Bi2ScAlO6 (I4/m)

Bi2ScAlO6 was modelled from La2ScAlO6 (I4/m; itself made from LaAlO3 by substitution) by replacing La by Bi.

Method
The geometry is from PBEsol (VASP, 520 eV cutoff) under symmetry constraints. Values from the machine-learned potential SevenNet-0 follow a separate relaxation.

Computing times, on virtual CPUs of a shared server
Method | k-points | One run
PBEsol (VASP) | 7×7×7 | 3.1 min on 1 CPU
SevenNet-0 | n/a | under 1 s on 1 CPU
One run is the wall time to compute the 10-atom cell from scratch, at fixed geometry with those k-points, plus any analysis of its bands, orbitals and charges, which differs between methods.

A machine-learned potential finds that this structure, once disturbed, distorts and gains at least 55 meV per atom. Spin-orbit coupling is left out of the properties listed below, though the crystal holds Bi.

Structure
The crystal is tetragonal (I4/m). Its primitive cell in POSCAR format:
Bi2ScAlO6
1.0
-2.7336 3.9233 -2.7336
2.7336 3.9233 2.7336
2.7336 -3.9233 -2.7336
O Al Sc Bi
6 1 1 2
Direct
0.8016 0.3238 0.1254
0.1984 0.6762 0.8746
0.3238 0.1984 0.5222
0.6762 0.8016 0.4778
0.7392 0.7392 0
0.2608 0.2608 0
0.5 0.5 0
0 0 0
0.75 0.25 0.5
0.25 0.75 0.5

Sc has 6 O at 2.05 to 2.08 Å; Al has 6 O at 1.88 to 1.91 Å; Bi has 8 O at 2.44 to 2.73 Å.

Stability
At 0 K, SevenNet-0 finds it unstable, with imaginary vibration at the zone centre (down to 191i cm⁻¹).

Properties
Property | PBEsol | SevenNet-0
Band gap (eV) | 1.15 | n/a
Formation energy (eV/atom) | −2.269 | −2.193
Volume per atom (Å³) | 11.73 | 12.10
Harmonic-mean electron mass (m_e) | 0.266 | n/a
Harmonic-mean hole mass (m_e) | 0.95 | n/a

In PBEsol the gap is indirect; the valence edge is mainly O p; the conduction edge is mainly Bi p.